Relaxed structures: Li2CuO2

Films of Li2CuO2 with (010) faces were cut to different thicknesses. Each has the bulk's composition, and bare surfaces. The in-plane lattice was held at the bulk's, and all atoms relaxed.

The (010) surface of Li2CuO2 (Immm), 3.7 Å film, spin-polarized, relaxed in PBE (VASP):
10
Lattice="9.3246 0 0 0 2.9046 0 0 0 14.8606" pbc="T T F"
Li 2.492 0 6.513
Li 6.832 0 6.513
Cu 0 0 6.552
O 1.338 1.452 6.608
O 7.986 1.452 6.608
O 3.324 0 8.252
O 6.001 0 8.252
Li 2.17 1.452 8.347
Cu 4.662 1.452 8.308
Li 7.155 1.452 8.347

The (010) surface of Li2CuO2 (Immm), 5.6 Å film, spin-polarized, relaxed in PBE (VASP):
15
Lattice="9.3246 0 0 0 2.9046 0 0 0 16.7212" pbc="T T F"
Cu 0 0 6.436
Li 2.504 0 6.545
Li 6.82 0 6.545
O 1.354 1.452 6.509
O 7.97 1.452 6.509
O 3.314 0 8.361
O 6.01 0 8.361
Li 1.895 1.452 8.361
Cu 4.662 1.452 8.361
Li 7.429 1.452 8.361
Li 2.504 0 10.176
Li 6.82 0 10.176
O 1.354 1.452 10.212
O 7.97 1.452 10.212
Cu 0 0 10.285

The (010) surface of Li2CuO2 (Immm), 7.4 Å film, spin-polarized, relaxed in PBE (VASP):
20
Lattice="9.3246 0 0 0 2.9046 0 0 0 18.5818" pbc="T T F"
Cu 0 0 6.462
Li 2.497 0 6.539
Li 6.828 0 6.539
O 1.348 1.452 6.532
O 7.977 1.452 6.532
O 3.314 0 8.316
O 6.011 0 8.316
Cu 4.662 1.452 8.319
Li 1.92 1.452 8.381
Li 7.405 1.452 8.381
Li 2.742 0 10.2
Li 6.582 0 10.2
Cu 0 0 10.263
O 1.348 1.452 10.266
O 7.976 1.452 10.266
O 3.315 0 12.05
O 6.01 0 12.05
Li 2.166 1.452 12.043
Li 7.159 1.452 12.043
Cu 4.662 1.452 12.12
